Relaxed structures: Li6Cl5Br

One point defect at a time was put into Li6Cl5Br: Li vacancy (site 3 of 4); Li vacancy (site 4 of 4); Cl vacancy (site 2 of 3). The perfect cell has 24 atoms. Its lattice was held, and the atoms relaxed.

Li6Cl5Br (P2/m), relaxed in PBEsol (GPAW):
{"group": "P2/m", "cell": {"a": 6.293, "b": 3.633, "c": 8.892, "beta": 90.0}, "sites": [["Br", "1b", 0, 0.5, 0], ["Cl", "1d", 0.5, 0, 0], ["Cl", "2m", 0.1683, 0, 0.3372], ["Cl", "2n", 0.335, 0.5, 0.6644], ["Li", "1f", 0, 0.5, 0.5], ["Li", "1g", 0.5, 0, 0.5], ["Li", "2m", 0.1748, 0, 0.8247], ["Li", "2n", 0.3412, 0.5, 0.1701]]}

A neutral Li vacancy (site 4 of 4) in Li6Cl5Br (P2/m), 24-atom cell, relaxed in PBEsol (GPAW):
{"group": "C2/m", "cell": {"a": 12.586, "b": 7.266, "c": 10.894, "beta": 125.29}, "sites": [["Br", "4i", 0.249, 0, 0.0001], ["Cl", "4g", 0, 0.2479, 0], ["Cl", "4i", 0.0854, 0, 0.3372], ["Cl", "4i", 0.0892, 0.5, 0.3372], ["Cl", "8j", 0.1713, 0.2425, 0.6701], ["Li", "2c", 0, 0, 0.5], ["Li", "4f", 0.25, 0.25, 0.5], ["Li", "4i", 0.1642, 0.5, 0.1777], ["Li", "4i", 0.1701, 0, 0.1811], ["Li", "8j", 0.0646, 0.2572, 0.8017]]}

A neutral Cl vacancy (site 2 of 3) in Li6Cl5Br (P2/m), 24-atom cell, spin-polarized, relaxed in PBEsol (GPAW):
23
Lattice="0 -7.2663 0 6.293 -3.6332 0.0001 0.0001 3.6332 8.892" pbc="T T T"
Cl 3.145 -7.263 0.008
Br 0.011 -5.45 0.009
Cl 3.145 -3.637 0.008
Br 0.001 -1.817 0.009
Li 4.124 -5.45 1.53
Li 4.144 -1.817 1.514
Li 1.115 -7.247 1.576
Li 1.115 -3.652 1.576
Cl 5.229 -7.266 2.997
Cl 5.229 -3.634 2.997
Cl 2.107 -1.817 2.984
Li 3.142 -7.258 4.435
Li 0.004 -5.45 4.435
Li 6.291 -5.45 4.44
Li 3.142 -3.641 4.435
Cl 4.177 -5.45 5.897
Cl 1.062 -3.641 5.877
Cl 4.184 -1.817 5.907
Cl 1.062 0.008 5.877
Li 5.195 -3.625 7.336
Li 5.195 -0.008 7.336
Li 2.143 -5.45 7.382
Li 2.153 -1.817 7.377
